Relaxed structures: V3S4

In V3S4, one V atom in 12 was replaced by Ti, Mn or Mo. All runs used one cell of 28 atoms, in which the atoms and the lattice relaxed.

V3S4 (P63/m), relaxed in HISS:
{"group": "P6_3/m", "cell": {"a": 9.089, "c": 3.161}, "sites": [["S", "2c", "1/3", "2/3", 0.25], ["S", "6h", 0.056, 0.3465, 0.75], ["V", "6h", 0.1057, 0.6183, 0.75]]}

V3S4 (P63/m), relaxed in HSE06:
{"group": "P6_3/m", "cell": {"a": 9.077, "c": 3.171}, "sites": [["S", "2d", "1/3", "2/3", 0.75], ["S", "6h", 0.0565, 0.7103, 0.25], ["V", "6h", 0.1081, 0.4872, 0.25]]}

Ti substituting for V in V3S4 (P63/m), 1 in 12, relaxed in r2SCAN:
28
Lattice="0 0 6.5157 9.0828 -0.0502 0 -4.5848 7.9499 0" pbc="T T T"
S 6.099 0.335 0.814
Ti 3.82 0.964 0.814
S 1.742 2.377 0.814
V 6.309 2.907 0.814
V 3.363 4.055 0.814
S 5.649 5.124 0.814
S -0.009 5.29 0.814
S -1.135 2.76 2.448
S 4.519 2.639 2.458
V 1.15 3.88 2.478
V -1.821 4.974 2.482
S 2.719 5.579 2.457
S -1.644 7.481 2.478
V 0.63 6.951 2.569
S 6.19 0.418 4.072
V 3.929 0.889 4.072
S 1.8 2.328 4.072
V 6.308 2.936 4.072
V 3.354 4.051 4.072
S 5.608 5.142 4.072
S -0.027 5.251 4.072
V 0.63 6.951 5.575
S 4.519 2.639 5.687
S -1.135 2.76 5.697
V 1.15 3.88 5.667
V -1.821 4.974 5.663
S 2.719 5.579 5.688
S -1.644 7.481 5.667

Ti substituting for V in V3S4 (P63/m), 1 in 12, relaxed in PBEsol:
28
Lattice="0 0 6.4126 8.9633 -0.041 0 -4.5171 7.8446 0" pbc="T T T"
S 6.065 0.355 0.802
Ti 3.781 0.95 0.802
S 1.725 2.337 0.802
V 6.218 2.854 0.802
V 3.347 3.998 0.802
S 5.568 5.065 0.802
S -0.008 5.224 0.802
S 4.462 2.607 2.416
S -1.099 2.721 2.411
V 1.107 3.839 2.437
V -1.771 4.934 2.446
S 2.683 5.522 2.416
S -1.638 7.372 2.441
V 0.627 6.85 2.495
S 6.106 0.423 4.008
V 3.855 0.919 4.008
S 1.783 2.291 4.008
V 6.211 2.879 4.008
V 3.347 3.994 4.008
S 5.526 5.079 4.008
S -0.018 5.194 4.008
V 0.627 6.85 5.52
S 4.462 2.607 5.6
S -1.099 2.721 5.605
V 1.107 3.839 5.579
V -1.771 4.934 5.57
S 2.683 5.522 5.6
S -1.638 7.372 5.575

Ti substituting for V in V3S4 (P63/m), 1 in 12, relaxed in HSE06:
28
Lattice="0 0 6.3695 9.1086 -0.0441 0 -4.5924 7.9707 0" pbc="T T T"
S 6.081 0.371 0.796
Ti 3.838 0.975 0.796
S 1.75 2.337 0.796
V 6.36 2.988 0.796
V 3.297 4.07 0.796
S 5.591 5.16 0.796
S 0.011 5.315 0.796
S 4.53 2.668 2.403
S -1.101 2.763 2.383
V 1.212 3.88 2.409
V -1.879 4.913 2.372
S 2.709 5.62 2.414
S -1.614 7.46 2.416
V 0.647 7.012 2.632
S 6.25 0.5 3.981
V 3.986 0.864 3.981
S 1.822 2.308 3.981
V 6.372 3 3.981
V 3.3 4.06 3.981
S -0.048 5.233 3.981
S 5.61 5.163 3.981
V 0.647 7.012 5.33
S 2.709 5.62 5.548
S -1.614 7.46 5.546
S 4.53 2.668 5.559
S -1.101 2.763 5.579
V 1.212 3.88 5.552
V -1.879 4.913 5.59

Mn substituting for V in V3S4 (P63/m), 1 in 12, spin-polarized, relaxed in r2SCAN (doubtful):
28
Lattice="0 0 7.0726 9.1447 0.0454 0 -4.5335 8.0227 0" pbc="T T T"
S 6.129 0.385 0.884
Mn 3.74 1.016 0.884
S 1.809 2.554 0.884
V 6.311 2.859 0.884
V 3.608 4.166 0.884
S 5.834 5.225 0.884
S 0.035 5.374 0.884
S 4.577 2.705 2.676
S -1.231 2.845 2.656
V 0.974 3.903 2.675
V -1.721 5.189 2.655
S 2.801 5.538 2.651
V 0.875 6.998 2.653
S -1.464 7.639 2.704
S 6.093 0.4 4.42
V 3.753 1.12 4.42
S 1.811 2.523 4.42
V 6.304 2.895 4.42
V 3.631 4.18 4.42
S 5.833 5.244 4.42
S 0.043 5.376 4.42
S -1.464 7.639 6.137
S 4.577 2.705 6.165
S -1.231 2.845 6.185
V 0.974 3.903 6.165
V -1.721 5.189 6.186
S 2.801 5.538 6.19
V 0.875 6.998 6.188

Mn substituting for V in V3S4 (P63/m), 1 in 12, spin-polarized, relaxed in PBEsol (doubtful: it relaxed to a cell whose proportions differ from the given one's by over 8%):
28
Lattice="0 0 6.3755 8.9626 0.016 0 -4.4675 7.7301 0" pbc="T T T"
S 6.032 0.434 0.797
Mn 3.839 0.87 0.797
S 1.817 2.248 0.797
V 6.271 2.911 0.797
V 3.346 3.981 0.797
S 5.53 5.092 0.797
S 0.022 5.172 0.797
V -1.756 4.864 2.333
S 4.483 2.566 2.351
S -1.057 2.668 2.391
V 1.149 3.778 2.382
S 2.701 5.487 2.403
V 0.63 6.829 2.428
S -1.6 7.344 2.379
S 6.111 0.44 3.985
V 3.866 0.938 3.985
S 1.805 2.263 3.985
V 6.245 2.859 3.985
V 3.371 3.954 3.985
S -0.008 5.136 3.985
S 5.586 5.073 3.985
V 0.63 6.829 5.541
S 4.483 2.566 5.618
S -1.057 2.668 5.579
V 1.149 3.778 5.587
V -1.756 4.864 5.636
S 2.701 5.487 5.566
S -1.6 7.344 5.591

Mo substituting for V in V3S4 (P63/m), 1 in 12, relaxed in r2SCAN:
28
Lattice="0 0 6.4418 9.1181 0.0492 0 -4.5164 7.9332 0" pbc="T T T"
S 6.263 0.443 0.805
Mo 3.931 0.907 0.805
S 1.834 2.373 0.805
V 6.414 3.044 0.805
V 3.389 4.103 0.805
S 5.673 5.231 0.805
S 0.016 5.301 0.805
S -1.059 2.749 2.417
S 4.596 2.702 2.426
V 1.215 3.893 2.441
V -1.799 4.939 2.409
S 2.745 5.635 2.413
V 0.652 7.083 2.385
S -1.636 7.493 2.448
S 6.19 0.448 4.026
V 3.918 0.898 4.026
S 1.863 2.351 4.026
V 6.424 3.029 4.026
V 3.379 4.105 4.026
S 5.678 5.22 4.026
S 0.024 5.314 4.026
S -1.059 2.749 5.635
S 4.596 2.702 5.627
V 1.215 3.893 5.612
V -1.799 4.939 5.643
S 2.745 5.635 5.639
S -1.636 7.493 5.604
V 0.652 7.083 5.667

Mo substituting for V in V3S4 (P63/m), 1 in 12, relaxed in PBEsol:
28
Lattice="0 0 6.373 8.9807 0.0383 0 -4.4572 7.8088 0" pbc="T T T"
S 6.179 0.424 0.797
Mo 3.856 0.92 0.797
S 1.789 2.331 0.797
V 6.285 2.944 0.797
V 3.374 4.022 0.797
S 5.58 5.137 0.797
S 0.014 5.218 0.797
S -1.042 2.704 2.392
S 4.524 2.653 2.404
V 1.149 3.837 2.421
V -1.75 4.896 2.387
S 2.703 5.548 2.389
V 0.648 6.931 2.38
S -1.628 7.365 2.428
S 6.112 0.448 3.983
V 3.848 0.919 3.983
S 1.828 2.302 3.983
V 6.297 2.937 3.983
V 3.364 4.028 3.983
S 5.58 5.13 3.983
S 0.015 5.231 3.983
V 1.149 3.837 5.546
S -1.628 7.365 5.538
S -1.042 2.704 5.575
S 4.524 2.653 5.562
V -1.75 4.896 5.579
S 2.703 5.548 5.577
V 0.648 6.931 5.587

Mo substituting for V in V3S4 (P63/m), 1 in 12, relaxed in HSE06:
28
Lattice="0 0 6.346 9.0837 0.0265 0 -4.5191 7.928 0" pbc="T T T"
S 6.24 0.443 0.793
Mo 3.93 0.872 0.793
S 1.835 2.329 0.793
V 6.392 3.052 0.793
V 3.315 4.1 0.793
S 5.621 5.209 0.793
S 0.001 5.286 0.793
S -1.041 2.744 2.378
S 4.568 2.692 2.385
V 1.251 3.875 2.386
V -1.823 4.9 2.379
S 2.709 5.647 2.376
V 0.617 7.093 2.352
S -1.651 7.46 2.413
S 6.174 0.449 3.966
V 3.921 0.846 3.966
S 1.862 2.325 3.966
V 6.409 3.04 3.966
V 3.312 4.102 3.966
S 5.618 5.195 3.966
S 0.016 5.293 3.966
S 4.568 2.692 5.547
V 1.251 3.875 5.547
S -1.651 7.46 5.52
S -1.041 2.744 5.554
V -1.823 4.9 5.554
S 2.709 5.647 5.556
V 0.617 7.093 5.58
